Relaxed structures: MoTe2

One point defect at a time was put into a sheet of MoTe2: Mo vacancy; Mo-on-Te antisite (site 1 of 2); Te vacancy (site 2 of 2). The perfect cell has 36 atoms. Its lattice was held, and the atoms relaxed.

A sheet of MoTe2, relaxed in PBE:
36
Lattice="-6.3632 10.4089 0 -6.3632 -10.4089 0 0 0 17.1252" pbc="T T F"
Te -6.863 -9.541 6.495
Te -6.863 -6.072 6.495
Te -6.863 -2.602 6.495
Te -6.863 0.867 6.495
Te -6.863 4.337 6.495
Te -6.863 7.807 6.495
Te -9.993 -4.337 7.084
Te -3.63 -4.337 7.084
Te -9.993 -0.867 7.084
Te -3.63 -0.867 7.084
Te -9.993 2.602 7.084
Te -3.63 2.602 7.084
Mo -7.515 -7.807 8.467
Mo -7.515 -4.337 8.467
Mo -7.515 -0.867 8.467
Mo -1.151 -0.867 8.467
Mo -7.515 2.602 8.467
Mo -7.515 6.072 8.467
Mo -5.212 -6.072 8.658
Mo -5.212 -2.602 8.658
Mo -11.575 0.867 8.658
Mo -5.212 0.867 8.658
Mo -5.212 4.337 8.658
Mo -5.212 7.807 8.658
Te -9.097 -2.602 10.041
Te -2.734 -2.602 10.041
Te -9.097 0.867 10.041
Te -2.734 0.867 10.041
Te -9.097 4.337 10.041
Te -2.734 4.337 10.041
Te -5.864 -7.807 10.63
Te -5.864 -4.337 10.63
Te -5.864 -0.867 10.63
Te -5.864 2.602 10.63
Te -5.864 6.072 10.63
Te -5.864 9.541 10.63

A neutral Mo vacancy in a sheet of MoTe2, 36-atom cell, relaxed in PBE:
35
Lattice="-6.3632 10.4089 0 -6.3632 -10.4089 0 0 0 17.1252" pbc="T T F"
Te -6.934 -6.091 6.482
Te -6.834 -2.586 6.501
Te -0.571 0.887 6.482
Te -6.834 7.79 6.501
Te -6.92 0.992 6.673
Te -6.92 4.213 6.673
Te -10.302 2.602 6.763
Te -9.975 -4.323 7.109
Te -3.599 -4.341 7.084
Te -9.962 -0.863 7.084
Te -3.612 -0.882 7.109
Te -3.681 2.602 7.086
Mo -7.58 -7.807 8.476
Mo -7.494 -4.358 8.465
Mo -7.495 -0.89 8.485
Mo -1.131 -0.846 8.465
Mo -7.495 6.094 8.485
Mo -5.202 -6.135 8.588
Mo -11.565 0.931 8.588
Mo -5.196 -2.625 8.672
Mo -5.186 0.797 8.677
Mo -5.186 4.407 8.677
Mo -5.196 7.83 8.672
Te -9.071 1.076 9.974
Te -9.071 4.129 9.974
Te -2.707 -2.667 10.076
Te -9.07 -2.538 10.076
Te -2.707 0.827 10.074
Te -2.707 4.377 10.074
Te -5.863 -7.807 10.592
Te -5.82 -4.394 10.61
Te -12.183 -0.81 10.61
Te -5.735 2.602 10.6
Te -5.871 -0.898 10.658
Te -5.871 6.103 10.658

A neutral Mo-on-Te antisite (site 1 of 2) in a sheet of MoTe2, 36-atom cell, relaxed in PBE:
36
Lattice="-6.3632 10.4089 0 -6.3632 -10.4089 0 0 0 17.1252" pbc="T T F"
Te -6.855 -9.574 6.432
Te -6.855 -6.039 6.432
Te -6.828 -2.593 6.548
Te -6.834 0.845 6.526
Te -6.834 4.36 6.526
Te -6.828 7.798 6.548
Te -9.905 2.602 6.944
Te -3.748 2.602 7.023
Te -10.013 -4.324 7.141
Te -3.593 -4.3 7.121
Te -9.956 -0.905 7.121
Te -3.65 -0.881 7.141
Mo -7.596 -7.807 8.38
Mo -7.524 -4.356 8.475
Mo -7.503 -0.863 8.52
Mo -1.16 -0.848 8.475
Mo -7.482 2.602 8.466
Mo -7.503 6.068 8.52
Mo -5.178 -6.241 8.578
Mo -11.541 1.036 8.578
Mo -5.209 -2.632 8.72
Mo -5.213 0.888 8.703
Mo -5.213 4.316 8.703
Mo -5.209 7.836 8.72
Te -9.118 0.935 10.028
Te -9.118 4.27 10.028
Te -9.082 -2.602 10.077
Te -2.719 -2.602 10.077
Te -2.688 0.902 10.085
Te -2.688 4.302 10.085
Mo -6.084 -7.807 10.253
Te -5.872 -4.56 10.615
Te -12.236 -0.644 10.615
Te -5.862 -0.892 10.685
Te -5.881 2.602 10.678
Te -5.862 6.096 10.685

A neutral Te vacancy (site 2 of 2) in a sheet of MoTe2, 36-atom cell, relaxed in PBE:
35
Lattice="-6.3632 10.4089 0 -6.3632 -10.4089 0 0 0 17.1252" pbc="T T F"
Te -6.883 -6.098 6.498
Te -6.815 -2.671 6.48
Te -6.908 0.867 6.508
Te -0.546 0.867 6.507
Te -6.815 4.406 6.48
Te -6.883 7.833 6.498
Te -3.621 -4.362 7.076
Te -9.984 -4.312 7.076
Te -9.967 -0.867 7.064
Te -3.647 -0.873 7.11
Te -9.967 2.602 7.064
Te -3.647 2.608 7.11
Mo -7.474 -0.985 8.412
Mo -7.474 2.72 8.412
Mo -7.529 -7.818 8.491
Mo -7.519 -4.39 8.479
Mo -1.166 -0.856 8.491
Mo -7.519 6.125 8.479
Mo -11.56 0.867 8.578
Mo -5.223 -6.099 8.657
Mo -5.211 -2.646 8.669
Mo -5.285 0.867 8.676
Mo -5.211 4.381 8.669
Mo -5.223 7.834 8.657
Te -2.769 0.867 10.048
Te -2.739 -2.619 10.07
Te -9.074 -2.489 10.05
Te -9.074 4.224 10.05
Te -2.739 4.354 10.07
Te -5.786 -7.859 10.614
Te -5.858 -4.375 10.641
Te -5.916 -0.892 10.626
Te -12.149 -0.815 10.614
Te -5.916 2.626 10.626
Te -5.858 6.11 10.641
